Relaxed structures: RuCoNiSi6

In RuCoNiSi6, every Si atom was replaced by Al or Ge. Each began in the structure of RuCoNiSi6, and the atoms and the lattice relaxed within its symmetry.

RuCoNiGe6 (Imm2), held on the lattice of RuCoNiSi6, relaxed in PBEsol:
{"group": "Imm2", "cell": {"a": 3.787, "b": 5.529, "c": 11.486}, "sites": [["Co", "2a", 0, 0, 0.6705], ["Ge", "4d", 0, 0.2302, 0.5018], ["Ge", "4d", 0, 0.2565, 0.8285], ["Ge", "4d", 0, 0.2584, 0.1698], ["Ni", "2a", 0, 0, 0.3304], ["Ru", "2a", 0, 0, 0.999]]}
